Relaxed structures: Cs2ClI

One point defect at a time was put into Cs2ClI: I-on-Cl antisite; Cs vacancy; Cl interstitial. The perfect cell has 28 atoms. Its lattice was held, and the atoms relaxed.

Cs2ClI (R-3m), relaxed in LDA (Quantum ESPRESSO):
{"group": "R-3m", "cell": {"a": 4.977, "c": 24.708}, "sites": [["Cl", "3a", 0, 0, 0], ["Cs", "6c", 0, 0, 0.2602], ["I", "3b", 0, 0, 0.5]]}

A neutral I-on-Cl antisite in Cs2ClI (R-3m), 28-atom cell, relaxed in LDA (Quantum ESPRESSO):
{"group": "R-3", "cell": {"a": 13.169, "c": 24.708}, "sites": [["Cl", "18f", 0.0405, 0.8067, 0.6654], ["Cs", "6c", 0, 0, 0.261], ["Cs", "18f", 0.0423, 0.8062, 0.4072], ["Cs", "18f", 0.0585, 0.7994, 0.9241], ["I", "3a", 0, 0, 0], ["I", "3b", 0, 0, 0.5], ["I", "18f", 0.0574, 0.8226, 0.1644]]}

A neutral Cs vacancy in Cs2ClI (R-3m), 28-atom cell, spin-polarized, relaxed in LDA (Quantum ESPRESSO):
{"group": "R3", "cell": {"a": 13.169, "c": 24.708}, "sites": [["Cl", "3a", 0, 0, 0.4279], ["Cl", "9b", 0.0548, 0.7903, 0.0904], ["Cl", "9b", 0.1384, 0.4278, 0.4283], ["Cs", "3a", 0, 0, 0.691], ["Cs", "9b", 0.0408, 0.8042, 0.8321], ["Cs", "9b", 0.0581, 0.8224, 0.3506], ["Cs", "9b", 0.1459, 0.4277, 0.168], ["Cs", "9b", 0.1551, 0.4399, 0.6982], ["I", "3a", 0, 0, 0.9281], ["I", "9b", 0.0569, 0.8149, 0.5977], ["I", "9b", 0.1293, 0.4012, 0.9296]]}

A neutral Cl interstitial in Cs2ClI (R-3m), 28-atom cell, spin-polarized, relaxed in LDA (Quantum ESPRESSO):
{"group": "R3", "cell": {"a": 13.169, "c": 24.708}, "sites": [["Cl", "3a", 0, 0, 0.2925], ["Cl", "3a", 0, 0, 0.4368], ["Cl", "9b", 0.0547, 0.8111, 0.0969], ["Cl", "9b", 0.1382, 0.4304, 0.4272], ["Cs", "3a", 0, 0, 0.1664], ["Cs", "3a", 0, 0, 0.6877], ["Cs", "9b", 0.0375, 0.8045, 0.8319], ["Cs", "9b", 0.0506, 0.816, 0.3563], ["Cs", "9b", 0.1418, 0.4312, 0.1696], ["Cs", "9b", 0.1543, 0.4315, 0.6918], ["I", "3a", 0, 0, 0.927], ["I", "9b", 0.0448, 0.8056, 0.5965], ["I", "9b", 0.1275, 0.3984, 0.9279]]}
